Relaxed structures: NbRhNi

Films of NbRhNi with (010) faces were cut to different thicknesses. Each has the bulk's composition, and bare surfaces. Indices refer to the conventional cell of the ordered crystal (Amm2). The in-plane lattice was held at the bulk's, and all atoms relaxed.

The (010) surface of NbRhNi (Amm2), 3.6 Å film, relaxed in r2SCAN:
12
Lattice="12.0488 0 0 0 3.8937 0 0 0 14.8037" pbc="T T F"
Nb 5.933 0 6.053
Rh 4.201 1.947 6.081
Nb 8.762 1.947 6.65
Rh 1.885 0 6.95
Ni 10.364 0 7.041
Ni 0.181 1.947 7.268
Ni 6.206 1.947 7.536
Ni 4.34 0 7.763
Rh 7.909 0 7.853
Nb 2.738 1.947 8.154
Rh 10.226 1.947 8.723
Nb 11.957 0 8.751

The (010) surface of NbRhNi (Amm2), 3.6 Å film, relaxed in PBEsol:
12
Lattice="11.9103 0 0 0 3.8525 0 0 0 14.8037" pbc="T T F"
Nb 5.86 0 6.098
Rh 4.145 1.926 6.171
Nb 8.602 1.926 6.587
Rh 1.909 0 6.927
Ni 10.258 0 6.942
Ni 0.194 1.926 7.194
Ni 6.149 1.926 7.61
Ni 4.303 0 7.862
Rh 7.864 0 7.876
Nb 2.647 1.926 8.217
Rh 10.1 1.926 8.633
Nb 11.815 0 8.706

The (010) surface of NbRhNi (Amm2), 3.6 Å film, relaxed in r2SCAN+rVV10:
12
Lattice="11.9955 0 0 0 3.878 0 0 0 14.8037" pbc="T T F"
Nb 5.903 0 6.054
Rh 4.172 1.939 6.094
Nb 8.72 1.939 6.627
Rh 1.887 0 6.951
Ni 10.328 0 7.02
Ni 0.179 1.939 7.255
Ni 6.177 1.939 7.548
Ni 4.33 0 7.784
Rh 7.884 0 7.853
Nb 2.722 1.939 8.176
Nb 11.901 0 8.749
Rh 10.169 1.939 8.709

The (010) surface of NbRhNi (Amm2), 5.4 Å film, relaxed in r2SCAN:
18
Lattice="12.0488 0 0 0 3.8937 0 0 0 16.6074" pbc="T T F"
Nb 8.546 1.947 6.534
Rh 2.067 0 6.585
Nb 5.966 0 6.626
Ni 10.147 0 6.599
Ni 0.196 1.947 6.628
Rh 4.417 1.947 6.644
Nb 0.064 0 8.304
Ni 4.141 0 8.304
Rh 8.074 0 8.304
Nb 2.325 1.947 8.304
Ni 6.435 1.947 8.304
Rh 10.262 1.947 8.304
Rh 2.067 0 10.023
Nb 5.966 0 9.981
Ni 10.147 0 10.008
Ni 0.196 1.947 9.979
Rh 4.417 1.947 9.964
Nb 8.546 1.947 10.073

The (010) surface of NbRhNi (Amm2), 5.4 Å film, relaxed in PBEsol:
18
Lattice="11.9103 0 0 0 3.8525 0 0 0 16.6074" pbc="T T F"
Nb 8.41 1.926 6.514
Rh 2.057 0 6.584
Nb 5.926 0 6.598
Ni 10.051 0 6.593
Ni 0.182 1.926 6.626
Rh 4.349 1.926 6.62
Nb 0.061 0 8.304
Ni 4.122 0 8.304
Rh 7.994 0 8.304
Nb 2.311 1.926 8.304
Ni 6.346 1.926 8.304
Rh 10.117 1.926 8.304
Rh 2.057 0 10.023
Nb 5.926 0 10.01
Ni 10.051 0 10.014
Ni 0.182 1.926 9.982
Rh 4.349 1.926 9.987
Nb 8.41 1.926 10.094

The (010) surface of NbRhNi (Amm2), 5.4 Å film, relaxed in r2SCAN+rVV10:
18
Lattice="11.9955 0 0 0 3.878 0 0 0 16.6074" pbc="T T F"
Nb 8.502 1.939 6.521
Rh 2.061 0 6.583
Nb 5.949 0 6.616
Ni 10.112 0 6.596
Ni 0.185 1.939 6.624
Rh 4.39 1.939 6.636
Nb 0.062 0 8.304
Ni 4.139 0 8.304
Rh 8.042 0 8.304
Nb 2.32 1.939 8.304
Ni 6.398 1.939 8.304
Rh 10.204 1.939 8.304
Rh 2.061 0 10.024
Nb 5.949 0 9.992
Ni 10.112 0 10.011
Ni 0.185 1.939 9.983
Rh 4.39 1.939 9.972
Nb 8.502 1.939 10.086

The (010) surface of NbRhNi (Amm2), 7.2 Å film, relaxed in r2SCAN:
24
Lattice="12.0488 0 0 0 3.8937 0 0 0 18.4111" pbc="T T F"
Rh 4.416 1.947 6.532
Rh 1.8 0 6.56
Nb 5.983 0 6.613
Nb 8.852 1.947 6.572
Ni 12.02 1.947 6.73
Ni 10.366 0 6.768
Ni 4.037 0 8.128
Rh 8.195 0 8.115
Nb 2.246 1.947 8.098
Ni 6.504 1.947 8.093
Nb 0.028 0 8.542
Rh 10.255 1.947 8.623
Rh 4.231 1.947 9.788
Nb 6.053 0 9.869
Rh 2.171 0 10.296
Ni 10.062 0 10.283
Ni 0.48 1.947 10.318
Nb 8.27 1.947 10.313
Ni 4.342 0 11.643
Ni 5.996 1.947 11.681
Nb 12.008 0 11.798
Nb 2.827 1.947 11.839
Rh 7.824 0 11.851
Rh 10.44 1.947 11.879

The (010) surface of NbRhNi (Amm2), 7.2 Å film, relaxed in PBEsol:
24
Lattice="11.9103 0 0 0 3.8525 0 0 0 18.4111" pbc="T T F"
Rh 1.845 0 6.53
Rh 4.365 1.926 6.533
Nb 5.955 0 6.585
Nb 8.653 1.926 6.565
Ni 10.204 0 6.738
Ni 11.897 1.926 6.702
Nb 2.232 1.926 8.09
Ni 6.398 1.926 8.128
Ni 4.029 0 8.15
Rh 8.103 0 8.178
Nb 0.031 0 8.491
Rh 10.133 1.926 8.581
Rh 4.178 1.926 9.83
Nb 5.986 0 9.92
Rh 2.148 0 10.233
Ni 9.984 0 10.261
Ni 0.443 1.926 10.283
Nb 8.187 1.926 10.321
Ni 4.249 0 11.673
Ni 5.942 1.926 11.709
Nb 0 0 11.827
Nb 2.697 1.926 11.846
Rh 7.8 0 11.881
Rh 10.321 1.926 11.878

The (010) surface of NbRhNi (Amm2), 7.2 Å film, relaxed in r2SCAN+rVV10:
24
Lattice="11.9955 0 0 0 3.878 0 0 0 18.4111" pbc="T T F"
Rh 4.392 1.939 6.533
Rh 1.808 0 6.552
Nb 5.968 0 6.606
Nb 8.792 1.939 6.567
Ni 11.968 1.939 6.72
Ni 10.31 0 6.76
Ni 4.033 0 8.135
Rh 8.162 0 8.136
Nb 2.237 1.939 8.098
Ni 6.466 1.939 8.104
Nb 0.028 0 8.53
Rh 10.208 1.939 8.614
Rh 4.21 1.939 9.797
Nb 6.026 0 9.881
Rh 2.164 0 10.275
Ni 10.031 0 10.276
Ni 0.468 1.939 10.307
Nb 8.235 1.939 10.313
Ni 4.313 0 11.652
Ni 5.97 1.939 11.691
Nb 11.966 0 11.806
Nb 2.794 1.939 11.844
Rh 7.806 0 11.859
Rh 10.39 1.939 11.878
